Cubic Ba3SiS5 from first principles

This crystal was modelled from Ba3SiO5 (P-43m) by replacing O by S.

The geometry is from HSE06 (VASP, 520 eV cutoff) under symmetry constraints. Values from r2SCAN (VASP), the machine-learned potential SevenNet-0+D3(BJ) and r2SCAN+D3(BJ) (our DFT code) follow a separate relaxation.

Computing times, on virtual CPUs of a shared AMD EPYC server
Method | k-points | One run
HSE06 (VASP) | 3×3×3 | not given
r2SCAN (VASP) | 5×5×5 | not given
r2SCAN+D3(BJ) (our DFT code) | 5×5×5 | 79 s on 1 CPU
TASK (VASP) | 5×5×5 | not given
DD-r2SCANH (our DFT code) | 3×3×3 | 97 s on 1 CPU
HSE06+BSE (VASP) | 4×4×4 | not given
SevenNet-0+D3(BJ) | n/a | under 1 s on 1 CPU
One run is the wall time to compute the 9-atom cell from scratch, at fixed geometry with those k-points, plus any analysis of its bands, orbitals and charges, which differs between methods. One run of DD-r2SCANH (our DFT code) leaves out the run for its permittivity. Semilocal runs correct the energies, forces and stresses of HSE06 (VASP) for a coarse k-mesh, and a single run's time leaves them out. The time of a method with +BSE in its name includes its semilocal bands and screening, but not the run whose gap it borrows.

The formation energy's elemental references include the S8 molecule. Optical values are for the mean permittivity over polarisations, from direct transitions, broadened by 0.1 eV or more, and lack excitons, local fields and phonons. They have a k-mesh of their own (8×8×8), which can leave them a few per cent off. For HSE06 they come from its own bands, often on a coarser mesh. The onset of absorption is not the band gap. In tests on known crystals, it was typically 23% too low in PBEsol and 8% too low in r2SCAN, but 9% too high with the hybrid HSE06. In tests on transparent crystals, the index at 589 nm was typically 11% too high in PBEsol and 6% too high in r2SCAN, and 3 or 4% off with the hybrid HSE06. The HSE06 k-mesh is coarse, which can put its gap about 0.05 eV off.

{"space_group": "P-43m (No. 215)", "abc_angstrom": [6.551, 6.551, 6.551], "angles": [90, 90, 90], "sites": [["S", "1b", 0.5, 0.5, 0.5], ["S", "4e", 0.1869, 0.1869, 0.1869], ["Si", "1a", 0, 0, 0], ["Ba", "3c", 0, 0.5, 0.5]]}

Ba has 6 S at 3.15 to 3.28 Å; Si has 4 S at 2.12 Å.

Band gap (eV): HSE06 gives 3.87, r2SCAN gives 3.23, r2SCAN+D3(BJ) gives 3.22
Formation energy (eV/atom): HSE06 gives −1.817, r2SCAN gives −1.913, SevenNet-0+D3(BJ) gives −1.768, r2SCAN+D3(BJ) gives −1.987
Volume per atom (Å³): HSE06 gives 31.24, r2SCAN gives 31.47, SevenNet-0+D3(BJ) gives 30.97, r2SCAN+D3(BJ) gives 31.05
Onset of strong absorption (10 per μm), in eV: HSE06 gives 4.38, r2SCAN gives 3.75
Reflectance at 589 nm (%): HSE06 gives 12.7, r2SCAN gives 14.5
Refractive index at 589 nm: HSE06 gives 2.11, r2SCAN gives 2.23

In HSE06 the gap is direct. Excitons were added by the Bethe-Salpeter equation (HSE06+BSE, in VASP), on PBEsol bands moved rigidly to the gap of HSE06. The equation's k-mesh and limited bands can put its refractive index 5% off, or 10% near the absorption edge. HSE06's gap is often 1 to 3 eV too narrow in a wide-gap crystal, and about 1 eV in a thin film, which puts the excitons too low by as much, and an index up to 15% too high. In HSE06+BSE, the mean refractive index at 589 nm is 2.38.

At 0 K, PBEsol+D4 in our DFT code finds no imaginary vibration at the zone centre.